Relaxed structures: SrNi4O8

In SrNi4O8, one Ni atom in 8 (site 1 of 2) was replaced by Rh or Ir. All runs used one cell of 26 atoms, in which the atoms and the lattice relaxed.

Rh substituting for Ni (site 1 of 2) in SrNi4O8 (R-3m), 1 in 8, spin-polarized, relaxed in PBEsol:
{"group": "R-3m", "cell": {"a": 5.706, "c": 35.116}, "sites": [["Ni", "3b", 0, 0, 0.5], ["Ni", "9d", 0, 0.5, 0.5], ["Ni", "9e", 0, 0.5, 0], ["O", "6c", 0, 0, 0.1397], ["O", "6c", 0, 0, 0.3599], ["O", "18h", 0.0119, 0.506, 0.8607], ["O", "18h", 0.0127, 0.5064, 0.3617], ["Rh", "3a", 0, 0, 0], ["Sr", "6c", 0, 0, 0.249]]}

Ir substituting for Ni (site 1 of 2) in SrNi4O8 (R-3m), 1 in 8, spin-polarized, relaxed in PBEsol:
{"group": "R-3m", "cell": {"a": 5.735, "c": 35.014}, "sites": [["Ir", "3b", 0, 0, 0.5], ["Ni", "3a", 0, 0, 0], ["Ni", "9d", 0, 0.5, 0.5], ["Ni", "9e", 0, 0.5, 0], ["O", "6c", 0, 0, 0.14], ["O", "6c", 0, 0, 0.3602], ["O", "18h", 0.0124, 0.5062, 0.8617], ["O", "18h", 0.0127, 0.5063, 0.3606], ["Sr", "6c", 0, 0, 0.2511]]}
